Relaxed structures: NbW4Mo

In NbW4Mo, every W atom was replaced by Ti, Ru or Ta. Each began in the structure of NbW4Mo, and the atoms and the lattice relaxed within its symmetry.

NbW4Mo (P3m1), relaxed in r2SCAN+rVV10 (VASP):
{"group": "P3m1", "cell": {"a": 4.502, "c": 5.507}, "sites": [["Mo", "1c", "2/3", "1/3", 0.1662], ["Nb", "1a", 0, 0, 0.5009], ["W", "1a", 0, 0, 0.0007], ["W", "1b", "1/3", "2/3", 0.3307], ["W", "1b", "1/3", "2/3", 0.8328], ["W", "1c", "2/3", "1/3", 0.6687]]}

NbW4Mo (P3m1), relaxed in rMS-RPBEl (VASP):
{"group": "P3m1", "cell": {"a": 4.497, "c": 5.5}, "sites": [["Mo", "1c", "2/3", "1/3", 0.166], ["Nb", "1a", 0, 0, 0.5009], ["W", "1a", 0, 0, 0.0006], ["W", "1b", "1/3", "2/3", 0.3307], ["W", "1b", "1/3", "2/3", 0.8329], ["W", "1c", "2/3", "1/3", 0.6688]]}

NbTi4Mo (P3m1), relaxed in PBEsol (our DFT code):
{"group": "P3m1", "cell": {"a": 4.457, "c": 5.643}, "sites": [["Mo", "1c", "2/3", "1/3", 0.153], ["Nb", "1a", 0, 0, 0.5285], ["Ti", "1a", 0, 0, 0.027], ["Ti", "1b", "1/3", "2/3", 0.3227], ["Ti", "1b", "1/3", "2/3", 0.8228], ["Ti", "1c", "2/3", "1/3", 0.646]]}

NbTi4Mo (P3m1), relaxed in r2SCAN+rVV10 (VASP):
{"group": "P3m1", "cell": {"a": 4.499, "c": 5.694}, "sites": [["Mo", "1c", "2/3", "1/3", 0.1515], ["Nb", "1a", 0, 0, 0.5319], ["Ti", "1a", 0, 0, 0.0306], ["Ti", "1b", "1/3", "2/3", 0.324], ["Ti", "1b", "1/3", "2/3", 0.8237], ["Ti", "1c", "2/3", "1/3", 0.6383]]}

NbTi4Mo (P3m1), relaxed in rMS-RPBEl (VASP):
{"group": "P3m1", "cell": {"a": 4.515, "c": 5.7}, "sites": [["Mo", "1c", "2/3", "1/3", 0.1523], ["Nb", "1a", 0, 0, 0.53], ["Ti", "1a", 0, 0, 0.0284], ["Ti", "1b", "1/3", "2/3", 0.3245], ["Ti", "1b", "1/3", "2/3", 0.8241], ["Ti", "1c", "2/3", "1/3", 0.6408]]}

NbRu4Mo (P-6m2), relaxed in PBEsol (our DFT code):
{"group": "P-6m2", "cell": {"a": 4.314, "c": 5.367}, "sites": [["Mo", "1e", "2/3", "1/3", 0], ["Nb", "1b", 0, 0, 0.5], ["Ru", "1a", 0, 0, 0], ["Ru", "1f", "2/3", "1/3", 0.5], ["Ru", "2h", "1/3", "2/3", 0.2472]]}

NbRu4Mo (P-6m2), relaxed in r2SCAN+rVV10 (VASP):
{"group": "P-6m2", "cell": {"a": 4.332, "c": 5.389}, "sites": [["Mo", "1e", "2/3", "1/3", 0], ["Nb", "1b", 0, 0, 0.5], ["Ru", "1a", 0, 0, 0], ["Ru", "1f", "2/3", "1/3", 0.5], ["Ru", "2h", "1/3", "2/3", 0.2472]]}

NbRu4Mo (P-6m2), relaxed in rMS-RPBEl (VASP):
{"group": "P-6m2", "cell": {"a": 4.337, "c": 5.389}, "sites": [["Mo", "1e", "2/3", "1/3", 0], ["Nb", "1b", 0, 0, 0.5], ["Ru", "1a", 0, 0, 0], ["Ru", "1f", "2/3", "1/3", 0.5], ["Ru", "2h", "1/3", "2/3", 0.2473]]}

NbTa4Mo (P3m1), relaxed in PBEsol (our DFT code):
{"group": "P3m1", "cell": {"a": 4.597, "c": 5.631}, "sites": [["Mo", "1c", "2/3", "1/3", 0.1636], ["Nb", "1a", 0, 0, 0.5073], ["Ta", "1a", 0, 0, 0.0096], ["Ta", "1b", "1/3", "2/3", 0.3266], ["Ta", "1b", "1/3", "2/3", 0.8291], ["Ta", "1c", "2/3", "1/3", 0.6638]]}

NbTa4Mo (P3m1), relaxed in r2SCAN+rVV10 (VASP):
{"group": "P3m1", "cell": {"a": 4.627, "c": 5.666}, "sites": [["Mo", "1c", "2/3", "1/3", 0.1634], ["Nb", "1a", 0, 0, 0.5096], ["Ta", "1a", 0, 0, 0.0109], ["Ta", "1b", "1/3", "2/3", 0.3253], ["Ta", "1b", "1/3", "2/3", 0.8271], ["Ta", "1c", "2/3", "1/3", 0.6636]]}

NbTa4Mo (P3m1), relaxed in rMS-RPBEl (VASP):
{"group": "P3m1", "cell": {"a": 4.617, "c": 5.652}, "sites": [["Mo", "1c", "2/3", "1/3", 0.1639], ["Nb", "1a", 0, 0, 0.508], ["Ta", "1a", 0, 0, 0.0099], ["Ta", "1b", "1/3", "2/3", 0.3258], ["Ta", "1b", "1/3", "2/3", 0.8282], ["Ta", "1c", "2/3", "1/3", 0.6643]]}

NbRu4Mo (P-6m2), held on the lattice of NbW4Mo, relaxed in r2SCAN (our DFT code):
{"group": "P-6m2", "cell": {"a": 4.506, "c": 5.511}, "sites": [["Mo", "1e", "2/3", "1/3", 0], ["Nb", "1b", 0, 0, 0.5], ["Ru", "1a", 0, 0, 0], ["Ru", "1f", "2/3", "1/3", 0.5], ["Ru", "2h", "1/3", "2/3", 0.246]]}

NbRu4Mo (P-6m2), held on the lattice of NbW4Mo, relaxed in PBEsol (our DFT code):
{"group": "P-6m2", "cell": {"a": 4.481, "c": 5.48}, "sites": [["Mo", "1e", "2/3", "1/3", 0], ["Nb", "1b", 0, 0, 0.5], ["Ru", "1a", 0, 0, 0], ["Ru", "1f", "2/3", "1/3", 0.5], ["Ru", "2h", "1/3", "2/3", 0.2463]]}

NbRu4Mo (P-6m2), held on the lattice of NbW4Mo, relaxed in r2SCAN+rVV10 (VASP):
{"group": "P-6m2", "cell": {"a": 4.503, "c": 5.507}, "sites": [["Mo", "1e", "2/3", "1/3", 0], ["Nb", "1b", 0, 0, 0.5], ["Ru", "1a", 0, 0, 0], ["Ru", "1f", "2/3", "1/3", 0.5], ["Ru", "2h", "1/3", "2/3", 0.2462]]}

NbRu4Mo (P-6m2), held on the lattice of NbW4Mo, relaxed in rMS-RPBEl (VASP):
{"group": "P-6m2", "cell": {"a": 4.497, "c": 5.5}, "sites": [["Mo", "1e", "2/3", "1/3", 0], ["Nb", "1b", 0, 0, 0.5], ["Ru", "1a", 0, 0, 0], ["Ru", "1f", "2/3", "1/3", 0.5], ["Ru", "2h", "1/3", "2/3", 0.2464]]}
